Relaxed structures: BaSnS2

In BaSnS2, every Ba atom was replaced by Sr or Pb. Each began in the structure of BaSnS2, and the atoms and the lattice relaxed within its symmetry.

BaSnS2 (P21/c), relaxed in LDA (VASP):
{"group": "P2_1/c", "cell": {"a": 6.009, "b": 11.907, "c": 6.162, "beta": 97.53}, "sites": [["Ba", "4e", 0.0709, 0.6169, 0.264], ["S", "4e", 0.1323, 0.6259, 0.7719], ["S", "4e", 0.415, 0.1567, 0.1057], ["Sn", "4e", 0.446, 0.1315, 0.69]]}

PbSnS2 (P21/c), relaxed in LDA (VASP):
{"group": "P2_1/c", "cell": {"a": 5.823, "b": 11.257, "c": 5.81, "beta": 91.25}, "sites": [["Pb", "4e", 0.0836, 0.1157, 0.1912], ["S", "4e", 0.1193, 0.1414, 0.6642], ["S", "4e", 0.3977, 0.6491, 0.365], ["Sn", "4e", 0.4334, 0.6234, 0.8206]]}

SrSnS2 (P21/c), held on the lattice of BaSnS2, relaxed in LDA (VASP):
{"group": "P2_1/c", "cell": {"a": 6.009, "b": 11.907, "c": 6.162, "beta": 97.53}, "sites": [["S", "4e", 0.07, 0.6235, 0.7618], ["S", "4e", 0.4817, 0.1505, 0.1417], ["Sn", "4e", 0.4955, 0.1322, 0.7153], ["Sr", "4e", 0.0156, 0.6261, 0.2611]]}
